Relaxed structures: FeZn2

Films of FeZn2 with (110) faces were cut to different thicknesses. Each has the bulk's composition, and bare surfaces. Indices refer to the conventional cell of the ordered crystal (I4/mmm). On the cubic axes of the simpler crystal in which Fe and Zn aren't told apart, (110) is of the type {100}. The in-plane lattice was held at the bulk's, and all atoms relaxed.

FeZn2 (I4/mmm), spin-polarized, relaxed in r2SCAN (VASP):
{"group": "I4/mmm", "cell": {"a": 2.593, "c": 11.655}, "sites": [["Fe", "2a", 0, 0, 0], ["Zn", "4e", 0, 0, 0.3373]]}

FeZn2 (I4/mmm), spin-polarized, relaxed in PBEsol (GPAW):
{"group": "I4/mmm", "cell": {"a": 2.576, "c": 11.463}, "sites": [["Fe", "2a", 0, 0, 0], ["Zn", "4e", 0, 0, 0.3393]]}

The (110) surface of FeZn2 (I4/mmm), 3.6 Å film, spin-polarized, relaxed in r2SCAN (VASP):
6
Lattice="6.1169 0.0197 0 -1.1102 3.4946 0 0 0 14.8212" pbc="T T F"
Zn 1.833 0.582 6.432
Zn 3.174 2.932 6.432
Fe -0.555 1.747 6.678
Fe 0 0 8.143
Zn 3.729 1.185 8.39
Zn 1.278 2.33 8.39

The (110) surface of FeZn2 (I4/mmm), 3.6 Å film, spin-polarized, relaxed in PBEsol (GPAW):
6
Lattice="6.0131 -0.0006 0 -1.103 3.4717 0 0 0 14.8212" pbc="T T F"
Zn 1.79 0.569 6.415
Zn 3.121 2.902 6.415
Fe -0.551 1.736 6.698
Fe 0 0 8.123
Zn 3.672 1.167 8.406
Zn 1.238 2.304 8.406

The (110) surface of FeZn2 (I4/mmm), 5.5 Å film, spin-polarized, relaxed in r2SCAN (VASP):
9
Lattice="6.1169 0.0197 0 -1.1102 3.4946 0 0 0 16.6423" pbc="T T F"
Zn 1.833 0.582 6.441
Zn 3.174 2.932 6.441
Fe -0.555 1.747 6.666
Fe 0 0 8.321
Zn 3.712 1.179 8.321
Zn 1.295 2.335 8.321
Fe -0.555 1.747 9.976
Zn 1.833 0.582 10.201
Zn 3.174 2.932 10.201

The (110) surface of FeZn2 (I4/mmm), 5.5 Å film, spin-polarized, relaxed in PBEsol (GPAW):
9
Lattice="6.0131 -0.0006 0 -1.103 3.4717 0 0 0 16.6423" pbc="T T F"
Zn 1.759 0.559 6.446
Zn 3.152 2.912 6.446
Fe -0.551 1.736 6.681
Fe 0 0 8.321
Zn 3.653 1.161 8.321
Zn 1.257 2.31 8.321
Fe -0.551 1.736 9.961
Zn 1.759 0.559 10.197
Zn 3.152 2.912 10.197

The (110) surface of FeZn2 (I4/mmm), 7.3 Å film, spin-polarized, relaxed in r2SCAN (VASP):
12
Lattice="6.1169 0.0197 0 -1.1102 3.4946 0 0 0 18.4635" pbc="T T F"
Zn 1.828 0.581 6.421
Zn 3.178 2.933 6.421
Fe -0.555 1.747 6.652
Fe 0 0 8.288
Zn 3.741 1.188 8.328
Zn 1.266 2.326 8.328
Zn 1.821 0.579 10.135
Zn 3.186 2.936 10.135
Fe -0.555 1.747 10.176
Fe 0 0 11.812
Zn 3.733 1.186 12.043
Zn 1.273 2.328 12.043

The (110) surface of FeZn2 (I4/mmm), 7.3 Å film, spin-polarized, relaxed in PBEsol (GPAW):
12
Lattice="6.0131 -0.0006 0 -1.103 3.4717 0 0 0 18.4635" pbc="T T F"
Zn 1.776 0.564 6.434
Zn 3.135 2.907 6.434
Fe -0.551 1.736 6.688
Fe 0 0 8.283
Zn 3.684 1.17 8.339
Zn 1.226 2.301 8.339
Zn 1.778 0.565 10.125
Zn 3.133 2.906 10.125
Fe -0.551 1.736 10.18
Fe 0 0 11.775
Zn 3.686 1.171 12.029
Zn 1.224 2.3 12.029

The (110) surface of FeZn2 (I4/mmm), 9.1 Å film, spin-polarized, relaxed in r2SCAN (VASP):
15
Lattice="6.1169 0.0197 0 -1.1102 3.4946 0 0 0 20.2847" pbc="T T F"
Zn 1.83 0.581 6.423
Zn 3.177 2.933 6.423
Fe -0.555 1.747 6.647
Fe 0 0 8.303
Zn 3.737 1.187 8.313
Zn 1.269 2.327 8.313
Zn 1.812 0.576 10.142
Fe -0.555 1.747 10.142
Zn 3.195 2.939 10.142
Fe 0 0 11.982
Zn 3.737 1.187 11.971
Zn 1.269 2.327 11.971
Fe -0.555 1.747 13.638
Zn 1.83 0.581 13.862
Zn 3.177 2.933 13.862

The (110) surface of FeZn2 (I4/mmm), 9.1 Å film, spin-polarized, relaxed in PBEsol (GPAW):
15
Lattice="6.0131 -0.0006 0 -1.103 3.4717 0 0 0 20.2847" pbc="T T F"
Zn 1.759 0.559 6.439
Zn 3.151 2.912 6.439
Fe -0.551 1.736 6.693
Fe 0 0 8.32
Zn 3.685 1.171 8.338
Zn 1.225 2.3 8.338
Zn 1.747 0.555 10.142
Fe -0.551 1.736 10.142
Zn 3.164 2.916 10.142
Zn 3.685 1.171 11.947
Zn 1.225 2.3 11.947
Fe 0 0 11.965
Fe -0.551 1.736 13.592
Zn 1.759 0.559 13.846
Zn 3.151 2.912 13.846
